Relaxed structures: SrCu2Sb2

One point defect at a time was put into SrCu2Sb2: Cu vacancy (5-fold site); Sb vacancy (5-fold site); Cu-on-Sb antisite (5-fold site). The perfect cell has 30 atoms. Its lattice was held, and the atoms relaxed.

A neutral Cu vacancy (5-fold site) in SrCu2Sb2 (P4/nmm), 30-atom cell, relaxed in PBE (VASP):
{"group": "Cmm2", "cell": {"a": 6.496, "b": 19.489, "c": 10.891}, "sites": [["Cu", "2b", 0, 0.5, 0.3637], ["Cu", "4c", 0.25, 0.25, 0.0007], ["Cu", "4e", 0, 0.1662, 0.3672], ["Cu", "4e", 0, 0.3341, 0.6353], ["Cu", "8f", 0.2333, 0.0794, 0.9985], ["Sb", "2a", 0, 0, 0.8538], ["Sb", "2b", 0, 0.5, 0.1253], ["Sb", "4c", 0.25, 0.25, 0.5], ["Sb", "4e", 0, 0.167, 0.1295], ["Sb", "4e", 0, 0.3352, 0.875], ["Sb", "8f", 0.2486, 0.0816, 0.5026], ["Sr", "2a", 0, 0, 0.239], ["Sr", "2b", 0, 0.5, 0.7613], ["Sr", "4e", 0, 0.1678, 0.7618], ["Sr", "4e", 0, 0.3349, 0.2396]]}

A neutral Sb vacancy (5-fold site) in SrCu2Sb2 (P4/nmm), 30-atom cell, relaxed in PBE (VASP):
{"group": "Cmm2", "cell": {"a": 6.496, "b": 19.489, "c": 10.891}, "sites": [["Cu", "2a", 0, 0, 0.3685], ["Cu", "2b", 0, 0.5, 0.6364], ["Cu", "4c", 0.25, 0.25, 0.9978], ["Cu", "4e", 0, 0.1649, 0.6366], ["Cu", "4e", 0, 0.3309, 0.3599], ["Cu", "8f", 0.2006, 0.0665, 0.007], ["Sb", "2b", 0, 0.5, 0.8791], ["Sb", "4c", 0.25, 0.25, 0.5018], ["Sb", "4e", 0, 0.1639, 0.876], ["Sb", "4e", 0, 0.3405, 0.1206], ["Sb", "8f", 0.2483, 0.4162, 0.4961], ["Sr", "2a", 0, 0, 0.7542], ["Sr", "2b", 0, 0.5, 0.2343], ["Sr", "4e", 0, 0.1693, 0.2303], ["Sr", "4e", 0, 0.3329, 0.7701]]}

A neutral Cu-on-Sb antisite (5-fold site) in SrCu2Sb2 (P4/nmm), 30-atom cell, relaxed in PBE (VASP):
{"group": "Cmm2", "cell": {"a": 6.496, "b": 19.489, "c": 10.891}, "sites": [["Cu", "2a", 0, 0, 0.1286], ["Cu", "2a", 0, 0, 0.3585], ["Cu", "2b", 0, 0.5, 0.6361], ["Cu", "4c", 0.25, 0.25, 0.9982], ["Cu", "4e", 0, 0.1645, 0.6348], ["Cu", "4e", 0, 0.3313, 0.3651], ["Cu", "8f", 0.2285, 0.0774, 0.0037], ["Sb", "2b", 0, 0.5, 0.8791], ["Sb", "4c", 0.25, 0.25, 0.5026], ["Sb", "4e", 0, 0.1648, 0.874], ["Sb", "4e", 0, 0.3375, 0.1261], ["Sb", "8f", 0.2496, 0.417, 0.4972], ["Sr", "2a", 0, 0, 0.758], ["Sr", "2b", 0, 0.5, 0.2369], ["Sr", "4e", 0, 0.167, 0.2349], ["Sr", "4e", 0, 0.3328, 0.7639]]}
